Computed properties of YSc7In4N12 (I4mm)

This crystal was built from Sc2AlN3 (P4/mmm; itself made from ScN by substitution) by replacing Al by In, then replacing 12.5% of the Sc by Y in an ordered pattern.

Method
We optimised the atoms and lattice with plane-wave r2SCAN in our DFT code, keeping the symmetry. We then ran the hybrid HSEsol (our DFT code) on the result. For comparison we relaxed it with PBEsol (our DFT code).

Computing times, on virtual CPUs of a shared Intel Xeon (Granite Rapids) server
Method | k-points | One run
r2SCAN (our DFT code) | 5×5×5 | 2.6 min on 2 CPUs
r2SCAN (VASP) | 5×5×5 | not given
PBEsol (our DFT code) | 5×5×5 | 3.2 min on 1 CPU
r2SCAN+rVV10 (our DFT code) | 5×5×5 | 2 min on 1 CPU
HSEsol (our DFT code) | 3×3×3 | 2.2 min on 6 CPUs
One run is the wall time to compute the 24-atom cell from scratch, at fixed geometry with those k-points, plus any analysis of its bands, orbitals and charges, which differs between methods.

Structure
The crystal is tetragonal, I4mm (No. 107), with a = 4.587 Å, c = 27.648 Å. Its sites are N 2a (0, 0, 0.5798), 2a (0, 0, 0.0842), 4b (0, 1/2, 0.4991), 2a (0, 0, 0.9166), 2a (0, 0, 0.4154), 4b (0, 1/2, 0.3314), 2a (0, 0, 0.7538), 2a (0, 0, 0.2510), 4b (0, 1/2, 0.1709); In 4b (0, 1/2, 0.0823), 4b (0, 1/2, 0.4152); Y 2a (0, 0, 0.6663); Sc 2a (0, 0, 0.1698), 2a (0, 0, 0.9985), 2a (0, 0, 0.4983), 2a (0, 0, 0.8323), 2a (0, 0, 0.3327), 4b (0, 1/2, 0.2518).

Properties
Band gap (eV): r2SCAN gives 0.77, HSEsol gives 1.35, PBEsol gives 0.30
Formation energy (eV/atom): r2SCAN gives −1.369, PBEsol gives −1.246
Volume per atom (Å³): r2SCAN gives 12.12, PBEsol gives 11.93
Harmonic-mean electron mass (m_e): r2SCAN gives 0.301, PBEsol gives 0.228

In r2SCAN the gap is direct in this ordered cell; the valence edge is mainly N p; the conduction edge is mainly Sc d.

Stability
At 0 K, the machine-learned potential MACE-MPA-0+D3(BJ) finds no imaginary vibration at the zone centre. Its r2SCAN energy of mixing from Sc2InN3 and Y2InN3 in the P4/mmm structure is +15 meV/atom.